Relaxed structures: MoSeTe

Sheets with different numbers of (0001) layers were taken from layered MoSeTe, stacked as in the bulk. Indices refer to the conventional cell of the ordered crystal (R3m). Each sheet stands free in vacuum, and its atoms and in-plane lattice relaxed.

A sheet of MoSeTe (R3m), 3 layers, relaxed in PBE+D3(BJ) (GPAW):
9
Lattice="3.3872 0 0 -1.6936 2.9334 0 0 0 29.5786" pbc="T T F"
Te 1.694 0.978 6.497
Mo 0 1.956 8.365
Se 1.694 0.978 9.986
Te 0 0 13.049
Mo 1.694 0.978 14.915
Se 0 0 16.534
Te 0 1.956 19.598
Mo 0 0 21.466
Se 0 1.956 23.088

A sheet of MoSeTe (R3m), 4 layers, relaxed in PBE+D3(BJ) (GPAW):
12
Lattice="3.3879 0 0 -1.6939 2.934 0 0 0 36.1229" pbc="T T F"
Te 1.694 0.978 6.504
Mo 0 1.956 8.372
Se 1.694 0.978 9.992
Te 0 0 13.055
Mo 1.694 0.978 14.922
Se 0 0 16.539
Te 0 1.956 19.595
Mo 0 0 21.463
Se 0 1.956 23.08
Te 1.694 0.978 26.128
Mo 0 1.956 27.995
Se 1.694 0.978 29.617
